Relaxed structures: Ga4AlPAs4

Films of Ga4AlPAs4 with (100) faces were cut to different thicknesses. Each has the bulk's composition, and bare surfaces. Indices refer to the conventional cell of the ordered crystal (I-4m2). The in-plane lattice was held at the bulk's, and all atoms relaxed.

Ga4AlPAs4 (I-4m2), relaxed in PBE+D3 (SIESTA):
{"group": "I-4m2", "cell": {"a": 4.031, "c": 28.429}, "sites": [["Al", "2a", 0, 0, 0], ["As", "4f", 0, 0.5, 0.1522], ["As", "4f", 0, 0.5, 0.5503], ["Ga", "4e", 0, 0, 0.203], ["Ga", "4e", 0, 0, 0.3986], ["P", "2d", 0, 0.5, 0.75]]}

The (100) surface of Ga4AlPAs4 (I-4m2), 4.0 Å film, relaxed in PBEsol (VASP):
20
Lattice="3.9778 0 0 0 28.0453 0 0 0 14.989" pbc="T T F"
As 0 15.046 5.941
As 0 26.67 6.084
As 0 3.67 6.344
As 0 9.854 6.334
P 0 20.77 6.744
Al 1.989 14.226 7.088
Ga 1.989 25.662 7.059
Ga 1.989 8.751 7.156
Ga 1.989 2.802 7.443
Ga 0 5.764 7.509
Ga 0 16.825 7.546
Ga 1.989 19.786 7.48
Ga 0 22.774 7.833
Al 0 0.203 7.901
Ga 0 11.64 7.93
P 1.989 6.747 8.245
As 1.989 17.692 8.645
As 1.989 23.876 8.655
As 1.989 12.648 8.905
As 1.989 1.024 9.048

The (100) surface of Ga4AlPAs4 (I-4m2), 4.0 Å film, relaxed in PBE+D3 (SIESTA):
20
Lattice="4.0312 0 0 0 28.4283 0 0 0 14.989" pbc="T T F"
As 0 15.299 5.995
As 0 26.961 6.098
As 0 9.911 6.239
As 0 3.844 6.272
P 0 21.09 6.551
Al 2.016 14.397 7.1
Ga 2.016 25.927 7.1
Ga 2.016 8.818 7.154
Ga 2.016 2.902 7.363
Ga 2.016 20.1 7.373
Ga 0 5.886 7.616
Ga 0 17.116 7.626
Ga 0 23.033 7.835
Al 0 0.183 7.889
Ga 0 11.713 7.889
P 2.016 6.875 8.438
As 2.016 18.058 8.717
As 2.016 24.125 8.75
As 2.016 12.747 8.891
As 2.016 1.085 8.994

The (100) surface of Ga4AlPAs4 (I-4m2), 6.0 Å film, relaxed in PBEsol (VASP):
30
Lattice="3.9778 0 0 0 28.0453 0 0 0 16.978" pbc="T T F"
As 0 4.333 6.247
As 0 9.772 6.246
As 0 15.441 6.234
As 0 26.682 6.253
P 0 21.027 6.356
Ga 1.989 3.096 6.871
Ga 1.989 8.547 6.895
Al 1.989 14.209 6.863
Ga 1.989 19.877 6.879
Ga 1.989 25.453 6.886
As 1.989 1.249 8.489
Ga 0 5.449 8.489
P 1.989 6.814 8.489
Ga 0 10.882 8.489
As 1.989 12.366 8.489
Ga 0 16.537 8.489
As 1.989 18.02 8.489
Ga 0 22.119 8.489
As 1.989 23.595 8.489
Al 0 27.813 8.489
Ga 1.989 3.096 10.107
Ga 1.989 8.547 10.083
Al 1.989 14.209 10.115
Ga 1.989 19.877 10.099
Ga 1.989 25.453 10.092
P 0 21.027 10.622
As 0 4.333 10.731
As 0 9.772 10.732
As 0 15.441 10.744
As 0 26.682 10.725

The (100) surface of Ga4AlPAs4 (I-4m2), 6.0 Å film, relaxed in PBE+D3 (SIESTA):
30
Lattice="4.0312 0 0 0 28.4283 0 0 0 16.978" pbc="T T F"
As 0 4.394 6.199
As 0 9.912 6.201
As 0 15.639 6.191
As 0 27.074 6.219
P 0 21.328 6.312
Ga 2.016 3.119 6.824
Al 2.016 14.394 6.828
Ga 2.016 20.143 6.838
Ga 2.016 25.805 6.848
Ga 2.016 8.651 6.854
As 2.016 1.261 8.489
Ga 0 5.509 8.489
P 2.016 6.907 8.489
Ga 0 11.032 8.489
As 2.016 12.556 8.489
Ga 0 16.749 8.489
As 2.016 18.27 8.489
Ga 0 22.415 8.489
As 2.016 23.929 8.489
Al 0 28.196 8.489
Ga 2.016 8.651 10.124
Al 2.016 14.394 10.15
Ga 2.016 20.143 10.14
Ga 2.016 25.805 10.13
Ga 2.016 3.119 10.154
P 0 21.328 10.666
As 0 4.394 10.779
As 0 9.912 10.777
As 0 15.639 10.787
As 0 27.074 10.759

The (100) surface of Ga4AlPAs4 (I-4m2), 8.0 Å film, relaxed in PBEsol (VASP):
40
Lattice="3.9778 0 0 0 28.0453 0 0 0 18.967" pbc="T T F"
As 0 15.441 6.192
As 0 26.673 6.178
As 0 4.349 6.291
As 0 9.741 6.294
P 0 21.042 6.298
Ga 1.989 19.944 6.914
Ga 1.989 25.507 6.926
Ga 1.989 3.158 7.011
Al 1.989 14.293 6.974
Ga 1.989 8.595 7.086
Ga 0 16.671 8.328
Ga 0 22.233 8.335
Al 0 27.886 8.327
Ga 0 11.023 8.4
As 1.989 1.28 8.539
Ga 0 5.538 8.455
As 1.989 18.107 8.483
As 1.989 23.666 8.492
P 1.989 6.865 8.639
As 1.989 12.463 8.57
P 0 20.887 10.328
As 0 15.303 10.428
As 0 26.486 10.397
As 0 4.084 10.484
As 0 9.643 10.475
Ga 1.989 19.561 10.512
Ga 1.989 2.648 10.638
Ga 1.989 8.211 10.631
Al 1.989 13.863 10.64
Ga 1.989 25.046 10.567
Ga 0 22.618 11.881
Al 0 0.27 11.993
Ga 0 11.484 12.041
Ga 0 17.181 11.956
Ga 0 5.922 12.053
P 1.989 7.02 12.668
As 1.989 18.371 12.676
As 1.989 23.764 12.673
As 1.989 1.418 12.775
As 1.989 12.65 12.789

The (100) surface of Ga4AlPAs4 (I-4m2), 8.0 Å film, relaxed in PBE+D3 (SIESTA):
40
Lattice="4.0312 0 0 0 28.4283 0 0 0 18.967" pbc="T T F"
As 0 15.634 6.129
As 0 27.066 6.127
As 0 4.417 6.222
As 0 9.882 6.232
P 0 21.339 6.222
Ga 2.016 20.208 6.848
Al 2.016 14.471 6.915
Ga 2.016 25.858 6.875
Ga 2.016 3.191 6.952
Ga 2.016 8.703 7.036
Ga 0 16.886 8.304
Ga 0 22.529 8.304
Al 0 28.272 8.308
Ga 0 5.608 8.431
Ga 0 11.18 8.378
As 2.016 1.291 8.524
As 2.016 18.355 8.467
As 2.016 23.992 8.477
P 2.016 6.959 8.633
As 2.016 12.654 8.562
P 0 21.173 10.334
As 0 15.505 10.443
As 0 26.868 10.405
As 0 4.141 10.5
As 0 9.778 10.49
Ga 2.016 19.822 10.536
Ga 2.016 25.394 10.589
Ga 2.016 2.672 10.663
Ga 2.016 8.315 10.663
Al 2.016 14.058 10.659
Ga 0 22.917 11.931
Ga 0 17.405 12.015
Al 0 0.257 12.052
Ga 0 5.994 12.118
Ga 0 11.644 12.092
P 2.016 7.125 12.745
As 2.016 18.631 12.744
As 2.016 24.096 12.735
As 2.016 1.42 12.838
As 2.016 12.852 12.84
